Relaxed structures: ScAl3

Biaxial strain was applied to ScAl3 in the (001) plane. Positive strain is tensile. The atoms and the rest of the lattice relaxed, so that the only stress is the imposed one.

ScAl3 (Pm-3m), -1.5% biaxial strain in the (001) plane, relaxed in PBE (GPAW):
{"group": "P4/mmm", "cell": {"a": 4.044, "c": 4.135}, "sites": [["Al", "1c", 0.5, 0.5, 0], ["Al", "2e", 0, 0.5, 0.5], ["Sc", "1a", 0, 0, 0]]}

ScAl3 (Pm-3m), -0.75% biaxial strain in the (001) plane, relaxed in PBE (GPAW):
{"group": "P4/mmm", "cell": {"a": 4.075, "c": 4.12}, "sites": [["Al", "1c", 0.5, 0.5, 0], ["Al", "2e", 0, 0.5, 0.5], ["Sc", "1a", 0, 0, 0]]}

ScAl3 (Pm-3m), +0.75% biaxial strain in the (001) plane, relaxed in PBE (GPAW):
{"group": "P4/mmm", "cell": {"a": 4.137, "c": 4.091}, "sites": [["Al", "1c", 0.5, 0.5, 0], ["Al", "2e", 0, 0.5, 0.5], ["Sc", "1a", 0, 0, 0]]}

ScAl3 (Pm-3m), +1.5% biaxial strain in the (001) plane, relaxed in PBE (GPAW):
{"group": "P4/mmm", "cell": {"a": 4.167, "c": 4.075}, "sites": [["Al", "1c", 0.5, 0.5, 0], ["Al", "2e", 0, 0.5, 0.5], ["Sc", "1a", 0, 0, 0]]}

ScAl3 (Pm-3m), +1.5% biaxial strain in the (001) plane, relaxed in LDA (Quantum ESPRESSO):
{"group": "P4/mmm", "cell": {"a": 4.09, "c": 4.0}, "sites": [["Al", "1c", 0.5, 0.5, 0], ["Al", "2e", 0, 0.5, 0.5], ["Sc", "1a", 0, 0, 0]]}

ScAl3 (Pm-3m), +1.5% biaxial strain in the (001) plane, relaxed in r2SCAN (VASP):
{"group": "P4/mmm", "cell": {"a": 4.147, "c": 4.057}, "sites": [["Al", "1c", 0.5, 0.5, 0], ["Al", "2e", 0, 0.5, 0.5], ["Sc", "1a", 0, 0, 0]]}

ScAl3 (Pm-3m), +1.5% biaxial strain in the (001) plane, other dimensions held, relaxed in PBE (GPAW):
{"group": "P4/mmm", "cell": {"a": 4.167, "c": 4.106}, "sites": [["Al", "1c", 0.5, 0.5, 0], ["Al", "2e", 0, 0.5, 0.5], ["Sc", "1a", 0, 0, 0]]}
